Relaxed structures: ScZrPSe

One point defect at a time was put into ScZrPSe: Se vacancy; P-on-Se antisite; Se interstitial. The perfect cell has 52 atoms. Its lattice was held, and the atoms relaxed.

ScZrPSe (R3m), relaxed in r2SCAN+D3(BJ):
{"group": "R3m", "cell": {"a": 3.698, "c": 19.613}, "sites": [["P", "3a", 0, 0, 0.5942], ["Sc", "3a", 0, 0, 0.0001], ["Se", "3a", 0, 0, 0.7625], ["Zr", "3a", 0, 0, 0.1889]]}

A neutral Se vacancy in ScZrPSe (R3m), 52-atom cell, relaxed in r2SCAN:
{"group": "R3", "cell": {"a": 13.424, "c": 19.705}, "sites": [["P", "3a", 0, 0, 0.6024], ["P", "9b", 0.0247, 0.5888, 0.261], ["P", "9b", 0.0513, 0.179, 0.9256], ["P", "9b", 0.1023, 0.3587, 0.26], ["P", "9b", 0.1792, 0.128, 0.2604], ["Sc", "3a", 0, 0, 0.9989], ["Sc", "9b", 0.0253, 0.5889, 0.6666], ["Sc", "9b", 0.0514, 0.1794, 0.3333], ["Sc", "9b", 0.1018, 0.3597, 0.6664], ["Sc", "9b", 0.1857, 0.1328, 0.6663], ["Se", "9b", 0.0281, 0.5903, 0.4293], ["Se", "9b", 0.0517, 0.1797, 0.0953], ["Se", "9b", 0.1038, 0.3599, 0.4298], ["Se", "9b", 0.1786, 0.1276, 0.4296], ["Zr", "3a", 0, 0, 0.1888], ["Zr", "9b", 0.025, 0.5906, 0.8554], ["Zr", "9b", 0.0514, 0.1758, 0.5233], ["Zr", "9b", 0.103, 0.3597, 0.8555], ["Zr", "9b", 0.1841, 0.1313, 0.8561]]}

A neutral Se vacancy in ScZrPSe (R3m), 52-atom cell, relaxed in PBEsol:
{"group": "R3", "cell": {"a": 13.226, "c": 19.565}, "sites": [["P", "3a", 0, 0, 0.3986], ["P", "9b", 0.0255, 0.4359, 0.0726], ["P", "9b", 0.0511, 0.8719, 0.739], ["P", "9b", 0.1026, 0.7442, 0.0717], ["P", "9b", 0.1789, 0.0513, 0.0739], ["Sc", "3a", 0, 0, 0.0003], ["Sc", "9b", 0.0265, 0.4352, 0.6662], ["Sc", "9b", 0.0526, 0.8681, 0.3329], ["Sc", "9b", 0.1031, 0.7443, 0.666], ["Sc", "9b", 0.1794, 0.0513, 0.666], ["Se", "9b", 0.0262, 0.4368, 0.904], ["Se", "9b", 0.051, 0.8723, 0.571], ["Se", "9b", 0.1043, 0.7432, 0.9044], ["Se", "9b", 0.1797, 0.0516, 0.9052], ["Zr", "3a", 0, 0, 0.8119], ["Zr", "9b", 0.0265, 0.4362, 0.4785], ["Zr", "9b", 0.053, 0.8684, 0.1446], ["Zr", "9b", 0.1014, 0.743, 0.4787], ["Zr", "9b", 0.1767, 0.0514, 0.4777]]}

A neutral Se vacancy in ScZrPSe (R3m), 52-atom cell, relaxed in r2SCAN+D3(BJ):
{"group": "R3", "cell": {"a": 13.333, "c": 19.613}, "sites": [["P", "3a", 0, 0, 0.3977], ["P", "9b", 0.0254, 0.4358, 0.0731], ["P", "9b", 0.0512, 0.8719, 0.7393], ["P", "9b", 0.1026, 0.7447, 0.0723], ["P", "9b", 0.1791, 0.0513, 0.0741], ["Sc", "3a", 0, 0, 0.0006], ["Sc", "9b", 0.0263, 0.4351, 0.6666], ["Sc", "9b", 0.0526, 0.8675, 0.3332], ["Sc", "9b", 0.103, 0.7443, 0.6664], ["Sc", "9b", 0.1794, 0.0514, 0.6664], ["Se", "9b", 0.0266, 0.4371, 0.9039], ["Se", "9b", 0.051, 0.8724, 0.5707], ["Se", "9b", 0.1046, 0.7432, 0.9043], ["Se", "9b", 0.1797, 0.0517, 0.9049], ["Zr", "3a", 0, 0, 0.8114], ["Zr", "9b", 0.0264, 0.4363, 0.478], ["Zr", "9b", 0.0526, 0.8693, 0.1443], ["Zr", "9b", 0.1012, 0.7428, 0.4782], ["Zr", "9b", 0.1759, 0.0512, 0.477]]}

A neutral P-on-Se antisite in ScZrPSe (R3m), 52-atom cell, relaxed in r2SCAN:
{"group": "R3", "cell": {"a": 13.424, "c": 19.705}, "sites": [["P", "3a", 0, 0, 0.5936], ["P", "3a", 0, 0, 0.7632], ["P", "9b", 0.0237, 0.588, 0.2597], ["P", "9b", 0.0514, 0.1796, 0.9273], ["P", "9b", 0.1036, 0.3597, 0.2615], ["P", "9b", 0.1798, 0.1286, 0.2609], ["Sc", "3a", 0, 0, 0.9999], ["Sc", "9b", 0.0262, 0.5905, 0.6665], ["Sc", "9b", 0.0511, 0.1795, 0.3334], ["Sc", "9b", 0.1029, 0.3593, 0.6665], ["Sc", "9b", 0.1755, 0.1261, 0.6685], ["Se", "9b", 0.0247, 0.5888, 0.4294], ["Se", "9b", 0.0515, 0.1793, 0.0963], ["Se", "9b", 0.1016, 0.3586, 0.4294], ["Se", "9b", 0.1796, 0.1286, 0.4295], ["Zr", "3a", 0, 0, 0.1894], ["Zr", "9b", 0.025, 0.5895, 0.8561], ["Zr", "9b", 0.051, 0.1796, 0.5226], ["Zr", "9b", 0.1021, 0.3594, 0.856], ["Zr", "9b", 0.1725, 0.123, 0.8524]]}

A neutral P-on-Se antisite in ScZrPSe (R3m), 52-atom cell, relaxed in PBEsol:
{"group": "R3", "cell": {"a": 13.226, "c": 19.565}, "sites": [["P", "3a", 0, 0, 0.2373], ["P", "3a", 0, 0, 0.4059], ["P", "9b", 0.0264, 0.4369, 0.0713], ["P", "9b", 0.0513, 0.8715, 0.7386], ["P", "9b", 0.1024, 0.7453, 0.0729], ["P", "9b", 0.1795, 0.0514, 0.0722], ["Sc", "3a", 0, 0, 0.9994], ["Sc", "9b", 0.0261, 0.4362, 0.6661], ["Sc", "9b", 0.0493, 0.8734, 0.3311], ["Sc", "9b", 0.1025, 0.7429, 0.6661], ["Sc", "9b", 0.1795, 0.0512, 0.6659], ["Se", "9b", 0.0254, 0.4351, 0.9045], ["Se", "9b", 0.0511, 0.8714, 0.571], ["Se", "9b", 0.1028, 0.7446, 0.9044], ["Se", "9b", 0.1793, 0.0515, 0.9042], ["Zr", "3a", 0, 0, 0.8113], ["Zr", "9b", 0.0261, 0.4354, 0.4781], ["Zr", "9b", 0.0497, 0.8762, 0.1479], ["Zr", "9b", 0.1021, 0.7437, 0.478], ["Zr", "9b", 0.1797, 0.051, 0.4782]]}

A neutral P-on-Se antisite in ScZrPSe (R3m), 52-atom cell, relaxed in r2SCAN+D3(BJ):
{"group": "R3", "cell": {"a": 13.333, "c": 19.613}, "sites": [["P", "3a", 0, 0, 0.2371], ["P", "3a", 0, 0, 0.4062], ["P", "9b", 0.0264, 0.4369, 0.0717], ["P", "9b", 0.0512, 0.8714, 0.7389], ["P", "9b", 0.1023, 0.7453, 0.0734], ["P", "9b", 0.1796, 0.0514, 0.0725], ["Sc", "3a", 0, 0, 0.9997], ["Sc", "9b", 0.026, 0.4363, 0.6664], ["Sc", "9b", 0.0494, 0.8737, 0.3312], ["Sc", "9b", 0.1024, 0.7429, 0.6665], ["Sc", "9b", 0.1795, 0.0511, 0.6663], ["Se", "9b", 0.0252, 0.4349, 0.9042], ["Se", "9b", 0.051, 0.8714, 0.5708], ["Se", "9b", 0.1026, 0.7446, 0.9042], ["Se", "9b", 0.1793, 0.0515, 0.904], ["Zr", "3a", 0, 0, 0.8109], ["Zr", "9b", 0.0261, 0.4354, 0.4776], ["Zr", "9b", 0.0495, 0.8767, 0.1478], ["Zr", "9b", 0.1022, 0.7438, 0.4775], ["Zr", "9b", 0.1795, 0.051, 0.4777]]}

A neutral Se interstitial in ScZrPSe (R3m), 52-atom cell, relaxed in r2SCAN:
{"group": "R3", "cell": {"a": 13.424, "c": 19.705}, "sites": [["P", "3a", 0, 0, 0.746], ["P", "9b", 0.0281, 0.5876, 0.4106], ["P", "9b", 0.0481, 0.1782, 0.0802], ["P", "9b", 0.1082, 0.3659, 0.4105], ["P", "9b", 0.1803, 0.1194, 0.421], ["Sc", "3a", 0, 0, 0.1535], ["Sc", "9b", 0.0357, 0.5971, 0.8192], ["Sc", "9b", 0.062, 0.1886, 0.4888], ["Sc", "9b", 0.1006, 0.3577, 0.8197], ["Sc", "9b", 0.1778, 0.1293, 0.8183], ["Se", "3a", 0, 0, 0.5644], ["Se", "3a", 0, 0, 0.9152], ["Se", "9b", 0.026, 0.5815, 0.5828], ["Se", "9b", 0.047, 0.173, 0.2507], ["Se", "9b", 0.1043, 0.3604, 0.5818], ["Se", "9b", 0.1705, 0.7301, 0.254], ["Zr", "3a", 0, 0, 0.3443], ["Zr", "9b", 0.0425, 0.6036, 0.0142], ["Zr", "9b", 0.0484, 0.1688, 0.665], ["Zr", "9b", 0.1009, 0.3603, 0.0104], ["Zr", "9b", 0.1777, 0.1296, 0.008]]}

A neutral Se interstitial in ScZrPSe (R3m), 52-atom cell, relaxed in PBEsol:
{"group": "R3", "cell": {"a": 13.226, "c": 19.565}, "sites": [["P", "3a", 0, 0, 0.9464], ["P", "9b", 0.0327, 0.4418, 0.6146], ["P", "9b", 0.0607, 0.8808, 0.2702], ["P", "9b", 0.1075, 0.7459, 0.6148], ["P", "9b", 0.178, 0.048, 0.6119], ["Sc", "3a", 0, 0, 0.5384], ["Sc", "9b", 0.0245, 0.4337, 0.2054], ["Sc", "9b", 0.0482, 0.8707, 0.8733], ["Sc", "9b", 0.1053, 0.7353, 0.2063], ["Sc", "9b", 0.1902, 0.0624, 0.2025], ["Se", "3a", 0, 0, 0.1271], ["Se", "3a", 0, 0, 0.7776], ["Se", "9b", 0.0285, 0.4381, 0.444], ["Se", "9b", 0.0642, 0.8382, 0.106], ["Se", "9b", 0.11, 0.7514, 0.4434], ["Se", "9b", 0.1733, 0.0474, 0.4421], ["Zr", "3a", 0, 0, 0.3481], ["Zr", "9b", 0.0273, 0.4345, 0.0158], ["Zr", "9b", 0.0481, 0.8703, 0.6852], ["Zr", "9b", 0.1056, 0.7295, 0.0119], ["Zr", "9b", 0.1703, 0.0489, 0.0278]]}

A neutral Se interstitial in ScZrPSe (R3m), 52-atom cell, relaxed in r2SCAN+D3(BJ):
{"group": "R3", "cell": {"a": 13.333, "c": 19.613}, "sites": [["P", "3a", 0, 0, 0.9463], ["P", "9b", 0.0327, 0.4418, 0.615], ["P", "9b", 0.0612, 0.881, 0.2709], ["P", "9b", 0.1072, 0.7457, 0.615], ["P", "9b", 0.1782, 0.048, 0.612], ["Sc", "3a", 0, 0, 0.5387], ["Sc", "9b", 0.0244, 0.4338, 0.2057], ["Sc", "9b", 0.0484, 0.8707, 0.8737], ["Sc", "9b", 0.1053, 0.736, 0.2063], ["Sc", "9b", 0.1893, 0.0625, 0.2031], ["Se", "3a", 0, 0, 0.1281], ["Se", "3a", 0, 0, 0.7774], ["Se", "9b", 0.0273, 0.4378, 0.444], ["Se", "9b", 0.0636, 0.8374, 0.1052], ["Se", "9b", 0.1109, 0.7517, 0.4432], ["Se", "9b", 0.173, 0.0471, 0.4419], ["Zr", "3a", 0, 0, 0.348], ["Zr", "9b", 0.0269, 0.4341, 0.0155], ["Zr", "9b", 0.0481, 0.8703, 0.6844], ["Zr", "9b", 0.1056, 0.7294, 0.0116], ["Zr", "9b", 0.1689, 0.0484, 0.0275]]}
